Relaxed structures: RhCuAl6

In RhCuAl6 at 2.5 GPa, every Rh atom was replaced by Co, Ru or Ag. Each began in the structure of RhCuAl6, and the atoms and the lattice relaxed at 2.5 GPa within its symmetry.

RhCuAl6 (P-6m2), at 2.5 GPa, relaxed in WC (GPAW):
{"group": "P-6m2", "cell": {"a": 4.287, "c": 7.545}, "sites": [["Al", "1c", "1/3", "2/3", 0], ["Al", "1d", "1/3", "2/3", 0.5], ["Al", "2g", 0, 0, 0.1748], ["Al", "2i", "2/3", "1/3", 0.3285], ["Cu", "1b", 0, 0, 0.5], ["Rh", "1e", "2/3", "1/3", 0]]}

RhCuAl6 (P-6m2), at 2.5 GPa, relaxed in r2SCAN (VASP):
{"group": "P-6m2", "cell": {"a": 4.269, "c": 7.542}, "sites": [["Al", "1c", "1/3", "2/3", 0], ["Al", "1d", "1/3", "2/3", 0.5], ["Al", "2g", 0, 0, 0.1741], ["Al", "2i", "2/3", "1/3", 0.3286], ["Cu", "1b", 0, 0, 0.5], ["Rh", "1e", "2/3", "1/3", 0]]}

RuCuAl6 (P-6m2), at 2.5 GPa, relaxed in PBEsol (VASP):
{"group": "P-6m2", "cell": {"a": 4.247, "c": 7.62}, "sites": [["Al", "1c", "1/3", "2/3", 0], ["Al", "1d", "1/3", "2/3", 0.5], ["Al", "2g", 0, 0, 0.1706], ["Al", "2i", "2/3", "1/3", 0.3257], ["Cu", "1b", 0, 0, 0.5], ["Ru", "1e", "2/3", "1/3", 0]]}

AgCuAl6 (P-6m2), at 2.5 GPa, relaxed in PBEsol (VASP):
{"group": "P-6m2", "cell": {"a": 4.373, "c": 7.842}, "sites": [["Ag", "1e", "2/3", "1/3", 0], ["Al", "1c", "1/3", "2/3", 0], ["Al", "1d", "1/3", "2/3", 0.5], ["Al", "2g", 0, 0, 0.1837], ["Al", "2i", "2/3", "1/3", 0.334], ["Cu", "1b", 0, 0, 0.5]]}

AgCuAl6 (P-6m2), at 2.5 GPa, relaxed in WC (GPAW):
{"group": "P-6m2", "cell": {"a": 4.381, "c": 7.868}, "sites": [["Ag", "1e", "2/3", "1/3", 0], ["Al", "1c", "1/3", "2/3", 0], ["Al", "1d", "1/3", "2/3", 0.5], ["Al", "2g", 0, 0, 0.1841], ["Al", "2i", "2/3", "1/3", 0.334], ["Cu", "1b", 0, 0, 0.5]]}

AgCuAl6 (P-6m2), at 2.5 GPa, relaxed in r2SCAN (VASP):
{"group": "P-6m2", "cell": {"a": 4.367, "c": 7.846}, "sites": [["Ag", "1e", "2/3", "1/3", 0], ["Al", "1c", "1/3", "2/3", 0], ["Al", "1d", "1/3", "2/3", 0.5], ["Al", "2g", 0, 0, 0.1836], ["Al", "2i", "2/3", "1/3", 0.3348], ["Cu", "1b", 0, 0, 0.5]]}
